Crystal record: Zr4AuAs (P4/mcc)

The starting structure is a calculated one from the Alexandria database (agm005880117).

How was it computed?
Our DFT code relaxed the cell in r2SCAN, with our DFT code's soft PAW datasets, plane waves to 500 eV, Gaussian smearing of 0.1 eV. That geometry also served for the hybrid HSE06 (our DFT code). A copy was also relaxed with PBEsol (our DFT code).

Computing times, on virtual CPUs of a shared AMD EPYC server
Method | k-points | One run
r2SCAN (our DFT code) | 5×5×6 | 59 s on 1 CPU
r2SCAN (VASP) | 5×5×6 | not given
PBEsol (our DFT code) | 5×5×6 | 34 s on 1 CPU
r2SCAN+SOC (our DFT code) | 5×5×6 | 85 s on 2 CPUs
OFR2 (VASP) | 5×5×6 | not given
HSE06 (our DFT code) | 5×5×6 | 64 s on 8 CPUs
HSE12s+SOC (our DFT code) | 5×5×6 | 4.3 min on 16 CPUs
One run is the wall time to compute the 12-atom cell from scratch, at fixed geometry with those k-points, plus any analysis of its bands, orbitals and charges, which differs between methods.

HSE06 tends to make a metal's bands too wide and its moments too large, so a GGA is often nearer to measurement. The density of states is a broadened average over interpolated bands, and can be 20% or more from the value at the Fermi level itself.

Where are the atoms?
data_Zr4AuAs
_symmetry_space_group_name_H-M 'P4/mcc'
_symmetry_Int_Tables_number 124
_cell_length_a 6.652
_cell_length_b 6.652
_cell_length_c 5.563
_cell_angle_alpha 90
_cell_angle_beta 90
_cell_angle_gamma 90
loop_
_atom_site_label
_atom_site_fract_x
_atom_site_fract_y
_atom_site_fract_z
As1 0.5 0.5 0.25
Zr1 0.1585 0.3495 0
Au1 0 0 0.25

What does the calculation predict?
Property | Method and value
Formation energy (eV/atom) | r2SCAN gives −0.708, PBEsol gives −0.682
Volume per atom (Å³) | r2SCAN gives 20.51, PBEsol gives 19.88
Bulk modulus (GPa) | PBEsol gives 131
Density of states within 0.4 eV of E_F (states/eV per atom) | r2SCAN gives 0.74, HSE06 gives 0.61, PBEsol gives 0.80
Shear modulus (GPa) | PBEsol gives 60
Debye temperature from elasticity (K) | PBEsol gives 320

It has no band gap in r2SCAN, and the states at the Fermi level are mainly Zr d. It has none in HSE06 or HSE12s+SOC either. The machine-learned potential SevenNet-0 disagrees on the shear modulus, giving 7 GPa.

What is known of its stability?
At 0 K, PBEsol finds no imaginary vibration at the zone centre.